Relaxed structures from a DFT study of interstitial Na in MoSi2 (P6222)

They can include metastable forms and reference structures, such as a clean host or a free molecule. Learned potentials proposed many of the starting structures, and made any amorphous part.

A periodic cell (Mo24NaSi48, atomic moments summing to 0.8 μB), relaxed in r2SCAN:
73
Lattice="0 -7.9397 -6.5772 0 -7.9397 6.5772 -9.1679 0 -6.5772" pbc="T T T"
Si -7.973 -8.564 -10.923
Si -4.822 -7.891 -9.867
Mo -8.031 -9.916 -8.721
Si -8.006 -7.251 -8.737
Mo -5.801 -5.842 -8.747
Si -7.996 -4.592 -8.731
Si -5.83 -8.992 -8.35
Si -9.154 -14.557 -6.55
Si -6.893 -13.13 -6.604
Si -6.885 -5.24 -6.561
Mo -9.156 -3.937 -6.55
Si -6.858 -2.652 -6.554
Mo -9.156 -11.857 -6.521
Mo -4.571 -11.868 -6.546
Si -6.866 -10.598 -6.498
Si -4.463 -9.207 -6.46
Mo -6.918 -7.936 -6.485
Si -9.152 -6.63 -6.546
Si -4.606 -6.599 -6.515
Si -9.146 -1.284 -6.519
Mo -2.212 -7.956 -6.391
Si -5.886 -14.696 -4.754
Mo -8.065 -13.831 -4.39
Si -3.373 -11.223 -4.362
Si -5.703 -7.26 -4.36
Mo -8.003 -5.929 -4.388
Si -5.747 -4.611 -4.385
Si -1.179 -4.597 -4.363
Si -3.42 -3.35 -4.364
Si -7.994 -3.298 -4.365
Mo -5.729 -2.009 -4.398
Si -5.704 -12.386 -4.313
Si -8.001 -11.228 -4.334
Mo -5.704 -9.882 -4.342
Mo -1.093 -9.914 -4.322
Si -8.054 -8.555 -4.337
Si -3.429 -8.563 -4.307
Si -1.073 -7.281 -4.327
Mo -3.438 -5.924 -4.338
Mo -1.001 -13.793 -2.167
Si -3.4 -12.505 -2.183
Si -1.152 -11.234 -2.158
Mo -8.021 -9.897 -2.168
Mo -3.425 -9.898 -2.162
Si -5.685 -8.561 -2.176
Si -1.085 -8.567 -2.161
Si -3.43 -7.275 -2.195
Si -8.03 -7.246 -2.174
Mo -5.721 -5.934 -2.174
Mo -1.126 -5.926 -2.162
Si -8.02 -4.604 -2.19
Si -3.393 -4.603 -2.156
Si -5.739 -3.402 -2.194
Si -1.157 -3.31 -2.154
Mo -3.444 -2.04 -2.18
Si -5.75 -11.213 -2.132
Na -3.162 -15.061 -1.959
Si -4.489 -6.602 -0.078
Si -2.298 -13.227 0.016
Mo -4.563 -11.882 0.029
Si -2.269 -10.617 0.012
Si -4.599 -9.23 0.011
Si -0.002 -9.221 0.042
Mo -6.873 -7.913 -0.024
Mo -2.269 -7.92 -0.006
Si -2.272 -5.22 0.025
Si -2.243 -2.632 0.037
Si -3.24 -8.752 2.058
Mo -3.437 -5.885 2.142
Mo -1.127 -9.912 2.229
Si -1.131 -4.575 2.217
Si -1.143 -7.235 2.253
Si -1.079 -8.585 4.457

A periodic cell (Mo24NaSi48, charge -1), relaxed in r2SCAN:
73
Lattice="0 -7.9397 -6.5772 0 -7.9397 6.5772 -9.1679 0 -6.5772" pbc="T T T"
Si -8.007 -8.635 -11.012
Mo -7.964 -9.965 -8.801
Si -5.616 -8.618 -8.769
Si -7.947 -7.489 -8.845
Mo -5.675 -6.014 -8.7
Si -8.135 -5.238 -8.347
Si -6.697 -10.619 -6.664
Si -9.118 -14.601 -6.587
Si -6.875 -13.241 -6.616
Si -4.508 -9.274 -6.596
Si -9.133 -9.237 -6.638
Mo -6.828 -7.964 -6.593
Mo -2.241 -7.962 -6.592
Si -4.503 -6.687 -6.584
Si -6.829 -2.677 -6.6
Si -9.142 -1.313 -6.589
Si -9.141 -6.715 -6.527
Si -6.746 -5.288 -6.473
Mo -9.137 -4.003 -6.522
Si -8.068 -10.859 -4.78
Na -5.472 -12.665 -4.565
Si -5.659 -15.268 -4.377
Mo -8.062 -14.02 -4.394
Si -3.342 -11.253 -4.444
Mo -1.116 -9.955 -4.398
Mo -5.676 -9.815 -4.385
Si -3.403 -8.584 -4.407
Si -7.973 -8.501 -4.361
Si -5.648 -7.298 -4.396
Si -1.088 -7.316 -4.41
Mo -7.962 -5.963 -4.391
Mo -3.372 -5.962 -4.411
Si -5.666 -4.621 -4.36
Si -1.077 -4.65 -4.405
Si -7.939 -3.347 -4.393
Si -3.339 -3.337 -4.403
Mo -5.684 -2 -4.401
Si -7.181 -11.948 -3.197
Si -3.394 -15.262 -2.202
Mo -1.091 -13.91 -2.187
Si -3.391 -12.605 -2.233
Si -1.147 -11.283 -2.226
Mo -8.009 -9.864 -2.16
Mo -3.378 -9.926 -2.22
Si -1.087 -8.616 -2.228
Si -5.664 -8.55 -2.188
Si -8.008 -7.285 -2.175
Si -3.445 -7.3 -2.194
Mo -5.69 -5.967 -2.221
Mo -1.172 -6.012 -2.184
Si -7.941 -4.641 -2.2
Si -3.323 -4.625 -2.232
Si -5.698 -3.342 -2.245
Si -1.063 -3.344 -2.215
Mo -3.348 -1.991 -2.242
Si -5.495 -11.112 -2.084
Mo -4.468 -3.961 -0.161
Mo -0.002 -11.901 -0.076
Si -2.256 -13.208 -0.021
Mo -4.521 -11.909 0.032
Si -2.24 -10.614 -0.033
Si -4.54 -9.226 0
Mo -6.824 -7.963 -0.008
Mo -2.245 -7.977 -0.036
Si -4.542 -6.609 0.004
Si -2.262 -5.289 -0.016
Si -2.216 -2.689 -0.048
Mo -1.112 -9.915 2.144
Si -3.409 -8.604 2.172
Si -1.116 -7.301 2.203
Mo -3.281 -6.045 2.18
Si -1.114 -4.651 2.186
Si -1.073 -8.604 4.378
